Relaxed structures: Pb3O4

Hydrostatic pressure was applied to Pb3O4. The atoms and the lattice relaxed at each pressure.

Pb3O4 (Pbam), at 3 GPa, relaxed in HSE06:
{"group": "Pbam", "cell": {"a": 6.8, "b": 9.786, "c": 3.404}, "sites": [["O", "4g", 0.1468, 0.1925, 0], ["O", "4h", 0.1602, 0.9101, 0.5], ["Pb", "2a", 0, 0, 0], ["Pb", "4h", 0.0027, 0.6872, 0.5]]}

Pb3O4 (Pbam), at 3 GPa, relaxed in PBEsol:
{"group": "Pbam", "cell": {"a": 6.618, "b": 9.757, "c": 3.411}, "sites": [["O", "4g", 0.1466, 0.197, 0], ["O", "4h", 0.1723, 0.9131, 0.5], ["Pb", "2a", 0, 0, 0], ["Pb", "4h", 0.0319, 0.6844, 0.5]]}

Pb3O4 (Pbam), at 3 GPa, relaxed in r2SCAN:
{"group": "Pbam", "cell": {"a": 6.729, "b": 9.789, "c": 3.415}, "sites": [["O", "4g", 0.1457, 0.1955, 0], ["O", "4h", 0.1661, 0.9113, 0.5], ["Pb", "2a", 0, 0, 0], ["Pb", "4h", 0.0161, 0.6853, 0.5]]}

Pb3O4 (Pbam), at 6 GPa, relaxed in HSE06:
{"group": "Pbam", "cell": {"a": 6.644, "b": 9.66, "c": 3.375}, "sites": [["O", "4g", 0.1447, 0.196, 0], ["O", "4h", 0.1671, 0.9123, 0.5], ["Pb", "2a", 0, 0, 0], ["Pb", "4h", 0.0192, 0.6835, 0.5]]}

Pb3O4 (Pbam), at 6 GPa, relaxed in PBEsol:
{"group": "Pbam", "cell": {"a": 6.524, "b": 9.626, "c": 3.382}, "sites": [["O", "4g", 0.1465, 0.1993, 0], ["O", "4h", 0.1765, 0.9143, 0.5], ["Pb", "2a", 0, 0, 0], ["Pb", "4h", 0.0413, 0.6806, 0.5]]}

Pb3O4 (Pbam), at 6 GPa, relaxed in r2SCAN:
{"group": "Pbam", "cell": {"a": 6.606, "b": 9.669, "c": 3.387}, "sites": [["O", "4g", 0.1447, 0.1981, 0], ["O", "4h", 0.1715, 0.913, 0.5], ["Pb", "2a", 0, 0, 0], ["Pb", "4h", 0.0288, 0.6819, 0.5]]}

Pb3O4 (Pbam), at 9 GPa, relaxed in HSE06:
{"group": "Pbam", "cell": {"a": 6.545, "b": 9.557, "c": 3.35}, "sites": [["O", "4g", 0.1447, 0.198, 0], ["O", "4h", 0.171, 0.9133, 0.5], ["Pb", "2a", 0, 0, 0], ["Pb", "4h", 0.0294, 0.6806, 0.5]]}

Pb3O4 (Pbam), at 9 GPa, relaxed in PBEsol:
{"group": "Pbam", "cell": {"a": 6.46, "b": 9.518, "c": 3.355}, "sites": [["O", "4g", 0.1468, 0.2011, 0], ["O", "4h", 0.1791, 0.9149, 0.5], ["Pb", "2a", 0, 0, 0], ["Pb", "4h", 0.0465, 0.6777, 0.5]]}

Pb3O4 (Pbam), at 9 GPa, relaxed in r2SCAN:
{"group": "Pbam", "cell": {"a": 6.525, "b": 9.566, "c": 3.361}, "sites": [["O", "4g", 0.145, 0.1998, 0], ["O", "4h", 0.1745, 0.9136, 0.5], ["Pb", "2a", 0, 0, 0], ["Pb", "4h", 0.0363, 0.6792, 0.5]]}
